Orthorhombic Ti4RuCu3 from first principles

The starting structure is that of TiCu (P4/nmm), with 1/4 of the Cu replaced by Ru in one ordered arrangement.

How was it computed?
Structure relaxed by r2SCAN in the program VASP. Relaxed separately: PBEsol (VASP) and the machine-learned potential PET-OMat-S.

Computing times, on virtual CPUs of a shared Intel Xeon server
Method | k-points | One run
r2SCAN (VASP) | 13×6×7 | not given
r2SCAN (GPAW) | 13×6×7 | 4.2 min on 8 CPUs
PBEsol (VASP) | 13×6×7 | not given
MGGAC (VASP) | 13×6×7 | not given
PET-OMat-S | n/a | under 1 s on 1 CPU
One run is the wall time to compute the 8-atom cell from scratch, at fixed geometry with those k-points, plus any analysis of its bands, orbitals and charges, which differs between methods.

The density of states is a broadened average over interpolated bands, and can be 20% or more from the value at the Fermi level itself.

Where are the atoms?
The crystal is orthorhombic (Pmm2). Its primitive cell in POSCAR format:
Ti4RuCu3
1.0
3.1188 0 0
0 6.2426 0
0 0 5.9013
Ti Cu Ru
4 3 1
Direct
0 0.5 0.3437
0.5 0.258 0.6489
0 0 0.3611
0.5 0.742 0.6489
0.5 0.2325 0.1168
0 0 0.885
0.5 0.7675 0.1168
0 0.5 0.8787

What does the calculation predict?
Method | Formation energy (eV/atom) | Volume per atom (Å³) | Bulk modulus (GPa) | Density of states at E_F (states/eV per atom)
r2SCAN | −0.175 | 14.36 | n/a | 0.78
PBEsol | −0.163 | 13.99 | n/a | 0.82
PET-OMat-S | −0.174 | 14.55 | 132 | n/a

It has no band gap in r2SCAN.

What is known of its stability?
At 0 K, PET-OMat-S finds no imaginary vibration in a supercell of 16 atoms.